Hf3NiCo2 (P-3m1)

Hf3NiCo2 was modelled from Hf3FeCo2 (P-3m1) by replacing Fe by Ni.

GPAW relaxed the cell in PBEsol, with GPAW's PBE PAW data sets, plane waves to 650 eV, Gaussian smearing of 0.1 eV. That geometry also served for r2SCAN (VASP). A copy was also relaxed with the machine-learned potential PET-OMat-S.

Computing times, on virtual CPUs of a shared Intel Xeon server
Method | k-points | One run
PBEsol (GPAW) | 9×9×3 | 16 min on 8 CPUs
r2SCAN (VASP) | 9×9×3 | not given
PET-OMat-S | n/a | under 1 s on 1 CPU
PBEsol+DMFT (w2dynamics) | 8×8×4 | not given
One run is the wall time to compute the 12-atom cell from scratch, at fixed geometry with those k-points, plus any analysis of its bands, orbitals and charges, which differs between methods. DMFT's k-points and times are for primitive cells, which can have fewer atoms, and one run covers its bands and all the iterations of its loop.

The density of states is a broadened average over interpolated bands, and can be 20% or more from the value at the Fermi level itself. The spins were started parallel, and another order may lie lower.

The crystal is trigonal (P-3m1). Its primitive cell in extended XYZ format, in Å:
12
Lattice="2.2097 3.8273 0 2.2097 -3.8273 0 0 0 -10.8326" pbc="T T T"
Ni 2.21 -1.276 -9.046
Ni 2.21 1.276 -1.786
Co 0 0 0
Co 0 0 -5.416
Co 2.21 -1.276 -3.647
Co 2.21 1.276 -7.185
Hf 0 0 -2.719
Hf 0 0 -8.113
Hf 2.21 -1.276 -0.91
Hf 2.21 1.276 -9.923
Hf 2.21 -1.276 -6.318
Hf 2.21 1.276 -4.515

Property | PBEsol | PET-OMat-S | r2SCAN
Formation energy (eV/atom) | −0.403 | −0.403 | n/a
Spin moment per atom (μB) | 0.07 | n/a | 0.18
Volume per atom (Å³) | 15.27 | 15.74 | n/a
Bulk modulus (GPa) | n/a | 150 | n/a
Density of states within 0.4 eV of E_F (states/eV per atom) | 0.94 | n/a | 0.63

It has no band gap in PBEsol, and the states at the Fermi level are mainly Co d and Hf d. Dynamical mean-field theory (PBEsol+DMFT in w2dynamics; U = 7.3 eV and J = 0.88 eV on Co d; U = 8.5 eV and J = 0.93 eV on Ni d) describes the paramagnet at 600 K. Such results depend on U and J. The paramagnet is a Fermi liquid. It has a mass enhancement of 1.4 and no large unscreened d moment.

At 0 K, PET-OMat-S finds no imaginary vibration in a supercell of 48 atoms.